Relaxed structures: Ti4MoCo3

In Ti4MoCo3, one Ti atom in 16 (next to 4 Co, 4 Mo and 6 Ti) was replaced by Sc, Zr or Hf. All runs used one cell of 32 atoms, in which the atoms and the lattice relaxed.

Ti4MoCo3 (P4/mmm), relaxed in HSE06:
{"group": "P4/mmm", "cell": {"a": 3.025, "c": 11.814}, "sites": [["Co", "1d", 0.5, 0.5, 0.5], ["Co", "2h", 0.5, 0.5, 0.2657], ["Mo", "1c", 0.5, 0.5, 0], ["Ti", "2g", 0, 0, 0.1295], ["Ti", "2g", 0, 0, 0.3779]]}

Sc substituting for Ti (next to 4 Co, 4 Mo and 6 Ti) in Ti4MoCo3 (P4/mmm), 1 in 16, relaxed in r2SCAN:
{"group": "I4mm", "cell": {"a": 6.077, "c": 23.782}, "sites": [["Co", "8c", 0.243, 0.243, 0.6334], ["Co", "8c", 0.2493, 0.2493, 0.8677], ["Co", "8c", 0.2496, 0.2496, 0.2505], ["Mo", "8c", 0.2483, 0.2483, 0.4985], ["Sc", "2a", 0, 0, 0.0707], ["Ti", "2a", 0, 0, 0.1917], ["Ti", "2a", 0, 0, 0.3113], ["Ti", "2a", 0, 0, 0.4329], ["Ti", "2a", 0, 0, 0.5647], ["Ti", "2a", 0, 0, 0.6895], ["Ti", "2a", 0, 0, 0.8109], ["Ti", "2a", 0, 0, 0.9337], ["Ti", "4b", 0, 0.5, 0.0649], ["Ti", "4b", 0, 0.5, 0.1889], ["Ti", "4b", 0, 0.5, 0.3105], ["Ti", "4b", 0, 0.5, 0.4331]]}

Sc substituting for Ti (next to 4 Co, 4 Mo and 6 Ti) in Ti4MoCo3 (P4/mmm), 1 in 16, relaxed in PBEsol:
{"group": "I4mm", "cell": {"a": 6.043, "c": 23.557}, "sites": [["Co", "8c", 0.2428, 0.2428, 0.633], ["Co", "8c", 0.2492, 0.2492, 0.868], ["Co", "8c", 0.2494, 0.2494, 0.2504], ["Mo", "8c", 0.2484, 0.2484, 0.4985], ["Sc", "2a", 0, 0, 0.0706], ["Ti", "2a", 0, 0, 0.1917], ["Ti", "2a", 0, 0, 0.3114], ["Ti", "2a", 0, 0, 0.4329], ["Ti", "2a", 0, 0, 0.5648], ["Ti", "2a", 0, 0, 0.6895], ["Ti", "2a", 0, 0, 0.8108], ["Ti", "2a", 0, 0, 0.9337], ["Ti", "4b", 0, 0.5, 0.065], ["Ti", "4b", 0, 0.5, 0.1888], ["Ti", "4b", 0, 0.5, 0.3105], ["Ti", "4b", 0, 0.5, 0.4331]]}

Sc substituting for Ti (next to 4 Co, 4 Mo and 6 Ti) in Ti4MoCo3 (P4/mmm), 1 in 16, relaxed in r2SCAN+rVV10:
{"group": "I4mm", "cell": {"a": 6.061, "c": 23.715}, "sites": [["Co", "8c", 0.243, 0.243, 0.6332], ["Co", "8c", 0.2493, 0.2493, 0.8677], ["Co", "8c", 0.2496, 0.2496, 0.2505], ["Mo", "8c", 0.2484, 0.2484, 0.4985], ["Sc", "2a", 0, 0, 0.0707], ["Ti", "2a", 0, 0, 0.1916], ["Ti", "2a", 0, 0, 0.3113], ["Ti", "2a", 0, 0, 0.4327], ["Ti", "2a", 0, 0, 0.5649], ["Ti", "2a", 0, 0, 0.6896], ["Ti", "2a", 0, 0, 0.8109], ["Ti", "2a", 0, 0, 0.9336], ["Ti", "4b", 0, 0.5, 0.0651], ["Ti", "4b", 0, 0.5, 0.1889], ["Ti", "4b", 0, 0.5, 0.3105], ["Ti", "4b", 0, 0.5, 0.433]]}

Sc substituting for Ti (next to 4 Co, 4 Mo and 6 Ti) in Ti4MoCo3 (P4/mmm), 1 in 16, relaxed in HSE06:
{"group": "I4mm", "cell": {"a": 6.061, "c": 23.782}, "sites": [["Co", "8c", 0.2438, 0.2438, 0.6344], ["Co", "8c", 0.2494, 0.2494, 0.8666], ["Co", "8c", 0.2496, 0.2496, 0.2505], ["Mo", "8c", 0.2482, 0.2482, 0.4983], ["Sc", "2a", 0, 0, 0.07], ["Ti", "2a", 0, 0, 0.1915], ["Ti", "2a", 0, 0, 0.3115], ["Ti", "2a", 0, 0, 0.4341], ["Ti", "2a", 0, 0, 0.5633], ["Ti", "2a", 0, 0, 0.6894], ["Ti", "2a", 0, 0, 0.8112], ["Ti", "2a", 0, 0, 0.9351], ["Ti", "4b", 0, 0.5, 0.0634], ["Ti", "4b", 0, 0.5, 0.1887], ["Ti", "4b", 0, 0.5, 0.3108], ["Ti", "4b", 0, 0.5, 0.4344]]}

Zr substituting for Ti (next to 4 Co, 4 Mo and 6 Ti) in Ti4MoCo3 (P4/mmm), 1 in 16, relaxed in r2SCAN:
{"group": "I4mm", "cell": {"a": 6.096, "c": 23.737}, "sites": [["Co", "8c", 0.2423, 0.2423, 0.6332], ["Co", "8c", 0.2495, 0.2495, 0.8676], ["Co", "8c", 0.2496, 0.2496, 0.2504], ["Mo", "8c", 0.2476, 0.2476, 0.4984], ["Ti", "2a", 0, 0, 0.1921], ["Ti", "2a", 0, 0, 0.3114], ["Ti", "2a", 0, 0, 0.4333], ["Ti", "2a", 0, 0, 0.5654], ["Ti", "2a", 0, 0, 0.69], ["Ti", "2a", 0, 0, 0.811], ["Ti", "2a", 0, 0, 0.9335], ["Ti", "4b", 0, 0.5, 0.0649], ["Ti", "4b", 0, 0.5, 0.1891], ["Ti", "4b", 0, 0.5, 0.3106], ["Ti", "4b", 0, 0.5, 0.4333], ["Zr", "2a", 0, 0, 0.069]]}

Zr substituting for Ti (next to 4 Co, 4 Mo and 6 Ti) in Ti4MoCo3 (P4/mmm), 1 in 16, relaxed in PBEsol:
{"group": "I4mm", "cell": {"a": 6.06, "c": 23.521}, "sites": [["Co", "8c", 0.242, 0.242, 0.6328], ["Co", "8c", 0.2494, 0.2494, 0.8679], ["Co", "8c", 0.2495, 0.2495, 0.2504], ["Mo", "8c", 0.2476, 0.2476, 0.4984], ["Ti", "2a", 0, 0, 0.1922], ["Ti", "2a", 0, 0, 0.3114], ["Ti", "2a", 0, 0, 0.4331], ["Ti", "2a", 0, 0, 0.5654], ["Ti", "2a", 0, 0, 0.69], ["Ti", "2a", 0, 0, 0.811], ["Ti", "2a", 0, 0, 0.9334], ["Ti", "4b", 0, 0.5, 0.0651], ["Ti", "4b", 0, 0.5, 0.1891], ["Ti", "4b", 0, 0.5, 0.3106], ["Ti", "4b", 0, 0.5, 0.4332], ["Zr", "2a", 0, 0, 0.0692]]}

Zr substituting for Ti (next to 4 Co, 4 Mo and 6 Ti) in Ti4MoCo3 (P4/mmm), 1 in 16, relaxed in r2SCAN+rVV10:
{"group": "I4mm", "cell": {"a": 6.079, "c": 23.671}, "sites": [["Co", "8c", 0.2423, 0.2423, 0.6331], ["Co", "8c", 0.2495, 0.2495, 0.8677], ["Co", "8c", 0.2497, 0.2497, 0.2504], ["Mo", "8c", 0.2476, 0.2476, 0.4984], ["Ti", "2a", 0, 0, 0.192], ["Ti", "2a", 0, 0, 0.3114], ["Ti", "2a", 0, 0, 0.4332], ["Ti", "2a", 0, 0, 0.5655], ["Ti", "2a", 0, 0, 0.69], ["Ti", "2a", 0, 0, 0.811], ["Ti", "2a", 0, 0, 0.9334], ["Ti", "4b", 0, 0.5, 0.0651], ["Ti", "4b", 0, 0.5, 0.1891], ["Ti", "4b", 0, 0.5, 0.3106], ["Ti", "4b", 0, 0.5, 0.4331], ["Zr", "2a", 0, 0, 0.0691]]}

Zr substituting for Ti (next to 4 Co, 4 Mo and 6 Ti) in Ti4MoCo3 (P4/mmm), 1 in 16, relaxed in HSE06:
{"group": "I4mm", "cell": {"a": 6.077, "c": 23.735}, "sites": [["Co", "8c", 0.2431, 0.2431, 0.6341], ["Co", "8c", 0.2496, 0.2496, 0.8667], ["Co", "8c", 0.2498, 0.2498, 0.2504], ["Mo", "8c", 0.2477, 0.2477, 0.4985], ["Ti", "2a", 0, 0, 0.192], ["Ti", "2a", 0, 0, 0.3115], ["Ti", "2a", 0, 0, 0.4346], ["Ti", "2a", 0, 0, 0.5645], ["Ti", "2a", 0, 0, 0.6897], ["Ti", "2a", 0, 0, 0.8111], ["Ti", "2a", 0, 0, 0.9345], ["Ti", "4b", 0, 0.5, 0.0636], ["Ti", "4b", 0, 0.5, 0.1888], ["Ti", "4b", 0, 0.5, 0.3107], ["Ti", "4b", 0, 0.5, 0.4344], ["Zr", "2a", 0, 0, 0.0683]]}

Hf substituting for Ti (next to 4 Co, 4 Mo and 6 Ti) in Ti4MoCo3 (P4/mmm), 1 in 16, relaxed in r2SCAN:
{"group": "I4mm", "cell": {"a": 6.092, "c": 23.728}, "sites": [["Co", "8c", 0.244, 0.244, 0.633], ["Co", "8c", 0.2496, 0.2496, 0.8676], ["Co", "8c", 0.25, 0.25, 0.7503], ["Hf", "2a", 0, 0, 0.0693], ["Mo", "8c", 0.2477, 0.2477, 0.4985], ["Ti", "2a", 0, 0, 0.192], ["Ti", "2a", 0, 0, 0.3113], ["Ti", "2a", 0, 0, 0.4331], ["Ti", "2a", 0, 0, 0.5653], ["Ti", "2a", 0, 0, 0.6899], ["Ti", "2a", 0, 0, 0.8111], ["Ti", "2a", 0, 0, 0.9339], ["Ti", "4b", 0, 0.5, 0.0649], ["Ti", "4b", 0, 0.5, 0.1891], ["Ti", "4b", 0, 0.5, 0.3106], ["Ti", "4b", 0, 0.5, 0.4333]]}

Hf substituting for Ti (next to 4 Co, 4 Mo and 6 Ti) in Ti4MoCo3 (P4/mmm), 1 in 16, relaxed in PBEsol:
{"group": "I4mm", "cell": {"a": 6.057, "c": 23.517}, "sites": [["Co", "8c", 0.2433, 0.2433, 0.6327], ["Co", "8c", 0.2495, 0.2495, 0.868], ["Co", "8c", 0.2499, 0.2499, 0.2503], ["Hf", "2a", 0, 0, 0.0696], ["Mo", "8c", 0.2477, 0.2477, 0.4985], ["Ti", "2a", 0, 0, 0.1921], ["Ti", "2a", 0, 0, 0.3113], ["Ti", "2a", 0, 0, 0.4329], ["Ti", "2a", 0, 0, 0.5653], ["Ti", "2a", 0, 0, 0.6899], ["Ti", "2a", 0, 0, 0.8111], ["Ti", "2a", 0, 0, 0.9338], ["Ti", "4b", 0, 0.5, 0.0651], ["Ti", "4b", 0, 0.5, 0.1891], ["Ti", "4b", 0, 0.5, 0.3106], ["Ti", "4b", 0, 0.5, 0.4332]]}

Hf substituting for Ti (next to 4 Co, 4 Mo and 6 Ti) in Ti4MoCo3 (P4/mmm), 1 in 16, relaxed in r2SCAN+rVV10:
{"group": "I4mm", "cell": {"a": 6.075, "c": 23.662}, "sites": [["Co", "8c", 0.2439, 0.2439, 0.6329], ["Co", "8c", 0.2496, 0.2496, 0.8677], ["Co", "8c", 0.25, 0.25, 0.7503], ["Hf", "2a", 0, 0, 0.0694], ["Mo", "8c", 0.2477, 0.2477, 0.4986], ["Ti", "2a", 0, 0, 0.1919], ["Ti", "2a", 0, 0, 0.3113], ["Ti", "2a", 0, 0, 0.433], ["Ti", "2a", 0, 0, 0.5654], ["Ti", "2a", 0, 0, 0.6899], ["Ti", "2a", 0, 0, 0.8111], ["Ti", "2a", 0, 0, 0.9338], ["Ti", "4b", 0, 0.5, 0.0651], ["Ti", "4b", 0, 0.5, 0.1892], ["Ti", "4b", 0, 0.5, 0.3106], ["Ti", "4b", 0, 0.5, 0.4332]]}

Hf substituting for Ti (next to 4 Co, 4 Mo and 6 Ti) in Ti4MoCo3 (P4/mmm), 1 in 16, relaxed in HSE06:
{"group": "I4mm", "cell": {"a": 6.075, "c": 23.731}, "sites": [["Co", "8c", 0.2443, 0.2443, 0.634], ["Co", "8c", 0.2496, 0.2496, 0.8667], ["Co", "8c", 0.2499, 0.2499, 0.7504], ["Hf", "2a", 0, 0, 0.0687], ["Mo", "8c", 0.2477, 0.2477, 0.4985], ["Ti", "2a", 0, 0, 0.1919], ["Ti", "2a", 0, 0, 0.3114], ["Ti", "2a", 0, 0, 0.4343], ["Ti", "2a", 0, 0, 0.5642], ["Ti", "2a", 0, 0, 0.6896], ["Ti", "2a", 0, 0, 0.8112], ["Ti", "2a", 0, 0, 0.9349], ["Ti", "4b", 0, 0.5, 0.0636], ["Ti", "4b", 0, 0.5, 0.1889], ["Ti", "4b", 0, 0.5, 0.3108], ["Ti", "4b", 0, 0.5, 0.4344]]}
